Computed properties of LaGaTeSe (Pmc21)

This crystal was modelled from LaGaSe2 (Pmc21) by replacing 50% of the Se by Te in an ordered pattern.

Structure relaxed by HSE06 in our DFT code. Also run on that structure: LMBJ (VASP). Relaxed separately: r2SCAN (our DFT code) and the machine-learned potential PET-OMat-S.

Computing times, on virtual CPUs of a shared AMD EPYC server
Method | k-points | One run
HSE06 (our DFT code) | 4×3×2 | 1.7 min on 1 CPU
r2SCAN (our DFT code) | 7×5×4 | 89 s on 1 CPU
LMBJ (VASP) | 7×5×4 | not given
HISS (our DFT code) | 4×3×2 | 2.6 min on 1 CPU
PET-OMat-S | n/a | 1 s on 1 CPU
One run is the wall time to compute the 8-atom cell from scratch, at fixed geometry with those k-points, plus any analysis of its bands, orbitals and charges, which differs between methods. Semilocal runs correct the energies, forces and stresses of HSE06 (our DFT code) and HISS (our DFT code) for a coarse k-mesh, and a single run's time leaves them out.

Spin-orbit coupling is left out of the properties listed below, though the crystal holds Te. LMBJ is a local form of the modified Becke-Johnson model potential for band gaps. The HSE06 k-mesh is coarse, which can put its gap about 0.05 eV off.

Band gap (eV): HSE06 gives 0.63, r2SCAN gives 0.54, LMBJ gives 0.50
Formation energy (eV/atom): HSE06 gives −1.431, r2SCAN gives −1.438, PET-OMat-S gives −1.263
Volume per atom (Å³): HSE06 gives 26.76, r2SCAN gives 27.08, PET-OMat-S gives 27.28
Bulk modulus (GPa): PET-OMat-S gives 52
Harmonic-mean electron mass (m_e): r2SCAN gives 0.482, LMBJ gives 0.662
Harmonic-mean hole mass (m_e): r2SCAN gives 0.26, LMBJ gives 0.30
Shear modulus (GPa): PET-OMat-S gives 31

In HSE06 the gap is indirect. LDA in the program VASP disagrees on the band gap, giving 0.06 eV. PBEsol in our DFT code disagrees on the band gap, giving 0.07 eV. Local-orbital PBEsol in the program CP2K has no result, as its relaxation didn't settle in 14 steps. SCAN in the program GPAW has no result, as it didn't converge within the allowed steps.

At 0 K, HSE06 finds no imaginary vibration at the zone centre.

{"space_group": "Pmc21 (No. 26)", "abc_angstrom": [4.302, 6.088, 8.175], "angles": [90, 90, 90], "sites": [["Ga", "2b", 0.5, 0.48, 0.1442], ["Te", "2a", 0, 0.3762, 0.3679], ["Se", "2b", 0.5, 0.12, 0.7252], ["La", "2a", 0, 0.1252, 0.0068]]}